Computed properties of ZrRh5In4 (P4/mmm)

The starting structure is a calculated one from the Alexandria database (agm003649711).

How was it computed?
r2SCAN: meta-GGA DFT (our DFT code), gave the structure
HSE06: hybrid DFT (our DFT code), at the r2SCAN geometry
PBEsol: plane-wave DFT (our DFT code), relaxed for itself
PET-OMAD-S: machine-learned potential, relaxed for itself

Computing times, on virtual CPUs of a shared AMD EPYC server
Method | k-points | One run
r2SCAN (our DFT code) | 9×9×2 | 59 s on 1 CPU
r2SCAN (VASP) | 9×9×2 | not given
PBEsol (our DFT code) | 9×9×2 | 32 s on 1 CPU
r2SCAN (our DFT code, second run) | 9×9×2 | 37 s on 1 CPU
HSE06 (our DFT code) | 9×9×2 | 66 s on 6 CPUs
PET-OMAD-S | n/a | under 1 s on 1 CPU
One run is the wall time to compute the 10-atom cell from scratch, at fixed geometry with those k-points, plus any analysis of its bands, orbitals and charges, which differs between methods.

HSE06 tends to make a metal's bands too wide and its moments too large, so a GGA is often nearer to measurement. The density of states is a broadened average over interpolated bands, and can be 20% or more from the value at the Fermi level itself.

Where are the atoms?
The crystal is tetragonal (P4/mmm). Its primitive cell in extended XYZ format, in Å:
10
Lattice="3.2745 0 0 0 3.2745 0 0 0 15.606" pbc="T T T"
Zr 0 0 0
Rh 1.637 1.637 7.803
Rh 1.637 1.637 1.528
Rh 1.637 1.637 14.078
Rh 1.637 1.637 4.689
Rh 1.637 1.637 10.917
In 0 0 3.152
In 0 0 12.454
In 0 0 6.247
In 0 0 9.359

What does the calculation predict?
Property | r2SCAN | HSE06 | PBEsol | PET-OMAD-S
Formation energy (eV/atom) | −0.612 | n/a | −0.531 | −0.536
Volume per atom (Å³) | 16.73 | n/a | 16.46 | 16.45
Density of states at E_F (states/eV per atom) | 0.43 | 0.35 | 0.45 | n/a
Highest phonon at Γ (cm⁻¹) | n/a | n/a | 224 | 220

It has no band gap in r2SCAN, and the states at the Fermi level are mainly Rh d. It has none in HSE06 either.

What is known of its stability?
At 0 K, PBEsol finds it unstable against strain.